Crystal record: Ti2ZrAl5 (I4/mmm)

This crystal was modelled from Ti2TaAl5 (I4/mmm) by replacing Ta by Zr.

Method
Structure relaxed by r2SCAN in the program VASP. Relaxed separately: the machine-learned potential PET-OMAD-S.

Computing times, on virtual CPUs of a shared Intel Xeon server
Method | k-points | One run
r2SCAN (VASP) | 10×10×10 | not given
SCAN+rVV10 (VASP) | 10×10×10 | not given
PET-OMAD-S | n/a | under 1 s on 1 CPU
PBEsol+DMFT (w2dynamics) | 10×10×10 | 5.3 min on 8 CPUs
One run is the wall time to compute the 8-atom cell from scratch, at fixed geometry with those k-points, plus any analysis of its bands, orbitals and charges, which differs between methods. DMFT's k-points and times are for primitive cells, which can have fewer atoms, and one run covers its bands and all the iterations of its loop.

The thermal expansion is from quasi-harmonic theory to first order, for the perfect crystal. Against 74 measured crystals, r2SCAN's mean coefficient was typically 10% off, and one time in ten 30% or more. PBEsol's was no worse, at 9% and 21%. The phonons were computed in supercells, with k-meshes of their own and a smearing of 0.3 eV. The learned potential's expansion is only a rough guide: typically 10% off PBEsol's, and at times a third or more. A metal's electrons add a small part, which the learned potential leaves out. The heat capacity is that of harmonic phonons and any free electrons at the static lattice, with the work of expansion. Against 65 measured crystals, the heat capacity in r2SCAN or PBEsol was typically 1.5% off, and one time in ten 5% or more.

Structure
The crystal is tetragonal (I4/mmm). Its primitive cell in extended XYZ format, in Å:
8
Lattice="0 -3.9989 0 -3.9989 0 0 1.9995 -1.9995 -8.3003" pbc="T T T"
Al -1.999 -1.999 0
Al -1.999 -3.999 -6.146
Al 0 -1.999 -2.154
Al 0 -1.999 -6.146
Al -1.999 -3.999 -2.154
Ti -1.999 -1.999 -4.269
Ti 0 -3.999 -4.031
Zr 0 0 0

Stability
At 0 K, r2SCAN finds no imaginary vibration at the zone centre.

Properties
Method | Formation energy (eV/atom) | Volume per atom (Å³) | Mean linear thermal expansion coefficient at 300 K (10⁻⁶/K) | Heat capacity at constant pressure at 300 K (J/(K·mol of atoms))
r2SCAN | −0.516 | 16.59 | 9.23 | 22.6
PET-OMAD-S | −0.465 | 16.37 | 10.92 | 22.6

It has no band gap in r2SCAN, and the states at the Fermi level are mainly Ti d. The force field EAM disagrees on the volume per atom, giving 17.87 Å³. Dynamical mean-field theory (PBEsol+DMFT in w2dynamics; U = 3.7 eV and J = 0.57 eV on Ti d) describes the paramagnet at 600 K. Such results depend on U and J. The paramagnet is a Fermi liquid. It has a mass enhancement of 1.2 and no large unscreened d moment.